Relaxed structures: Sr2HfSnO6

The Sn and Hf atoms of Sr2HfSnO6 were arranged in different patterns on the sites that they share. All patterns used one cell of 20 atoms with 4 of these sites, and the atoms and the lattice relaxed.

Sr2HfSnO6 (P4/mbm), relaxed in PBEsol (GPAW):
{"group": "P4/mbm", "cell": {"a": 5.709, "c": 8.217}, "sites": [["Hf", "2a", 0, 0, 0], ["O", "4e", 0, 0, 0.2513], ["O", "4g", 0.1918, 0.3082, 0], ["O", "4h", 0.1965, 0.6965, 0.5], ["Sn", "2b", 0, 0, 0.5], ["Sr", "4f", 0, 0.5, 0.2519]]}
